BaTiO2Te (P4/mmm)

This crystal was derived from BaTiO2S (P4/mmm; itself made from BaTiO3 by substitution) by replacing S by Te.

PBE: plane-wave DFT (our DFT code), gave the structure
r2SCANh: hybrid DFT (our DFT code), at the PBE geometry
SevenNet-0: machine-learned potential, relaxed for itself
r2SCAN: meta-GGA DFT (VASP), at the PBE geometry

Computing times, on virtual CPUs of a shared Intel Xeon (Granite Rapids) server
Method | k-points | One run
PBE (our DFT code) | 6×6×5 | 12 s on 1 CPU
r2SCAN (VASP) | 6×6×5 | not given
r2SCANh (our DFT code) | 4×4×3 | 1.7 min on 1 CPU
SevenNet-0 | n/a | under 1 s on 1 CPU
One run is the wall time to compute the 5-atom cell from scratch, at fixed geometry with those k-points, plus any analysis of its bands, orbitals and charges, which differs between methods.

A machine-learned potential finds that this structure, once disturbed, distorts and gains at least 680 meV per atom. The r2SCANh k-mesh misses a band edge, which was reached by a step of 0.23 eV along the PBE bands. Spin-orbit coupling is left out of the properties listed below, though the crystal holds Te.

The crystal is tetragonal (P4/mmm). Its primitive cell in JSON:
{"lattice_angstrom": [[4.3229, 0.0, 0.0], [0.0, 4.3229, 0.0], [0.0, 0.0, 5.4161]], "species": ["O", "O", "Te", "Ti", "Ba"], "fractional": [[0.0, 0.5, 0.0], [0.5, 0.0, 0.0], [0.0, 0.0, 0.5], [0.0, 0.0, 0.0], [0.5, 0.5, 0.5]]}

Ba has 4 Te at 3.06 Å; Ti has 4 O at 2.16 and 2 Te at 2.71 Å.

At 0 K, PBE finds it unstable, with imaginary vibration at the zone centre (down to 528i cm⁻¹).

Property | Method and value
Band gap (eV) | PBE gives 0.18, r2SCANh gives 0.81, r2SCAN gives 0.34
Formation energy (eV/atom) | PBE gives −1.716, SevenNet-0 gives −1.737
Volume per atom (Å³) | PBE gives 20.24, SevenNet-0 gives 19.85
Highest TO phonon at Γ (cm⁻¹) | PBE gives 317, SevenNet-0 gives 335